K2LiLuCl6 (R-3m)

K2LiLuCl6 was derived from Cs2LiScCl6 (R-3m) by replacing Sc by Lu, then replacing Cs by K.

Method
r2SCAN: meta-GGA DFT (VASP), gave the structure
HSE06: hybrid DFT (VASP), at the r2SCAN geometry
LDA: plane-wave DFT (GPAW), relaxed for itself

Computing times, on virtual CPUs of a shared server
Method | k-points | One run
r2SCAN (VASP) | 4×4×4 | not given
r2SCAN (GPAW) | 4×4×4 | 34 min on 8 CPUs
LDA (GPAW) | 4×4×4 | 8.2 min on 8 CPUs
r2SCAN+rVV10 (VASP) | 4×4×4 | not given
HSE06 (VASP) | 2×2×2 | not given
One run is the wall time to compute the 20-atom cell from scratch, at fixed geometry with those k-points, plus any analysis of its bands, orbitals and charges, which differs between methods.

A machine-learned potential finds that this structure, once disturbed, distorts and gains at least 15 meV per atom.

Properties
Property | Method and value
Band gap (eV) | r2SCAN gives 5.74, HSE06 gives 6.44, LDA gives 4.79
Formation energy (eV/atom) | r2SCAN gives −2.344, LDA gives −2.248
Volume per atom (Å³) | r2SCAN gives 26.56, LDA gives 24.06
Harmonic-mean electron mass (m_e) | r2SCAN gives 0.710, LDA gives 0.623

In r2SCAN the gap is direct; the valence edge is mainly Cl p; the conduction edge is mainly Lu d.

Stability
At 0 K, local-orbital WC in the program SIESTA finds it unstable, with imaginary vibration at the zone centre (down to 52i cm⁻¹).

Structure
The crystal is trigonal (R-3m). Its primitive cell in POSCAR format:
K2LiLuCl6
1.0
-3.5726 -6.1879 0
-3.5726 6.1879 0
3.5726 2.0626 -12.016
Li Cl Lu K
2 12 2 4
Direct
0.1783 0.5891 0.7674
0.8217 0.4109 0.2326
0.7536 0.3768 0.6281
0.2513 0.3768 0.6281
0.2513 0.8745 0.6281
0.2464 0.6232 0.3719
0.7487 0.6232 0.3719
0.7487 0.1255 0.3719
0.4181 0.209 0.1251
0.9161 0.209 0.1251
0.9161 0.707 0.1251
0.5819 0.791 0.8749
0.0839 0.791 0.8749
0.0839 0.293 0.8749
0 0 0
0 0.5 0.5
0.7511 0.8755 0.6266
0.2489 0.1245 0.3734
0.4296 0.7148 0.1443
0.5704 0.2852 0.8557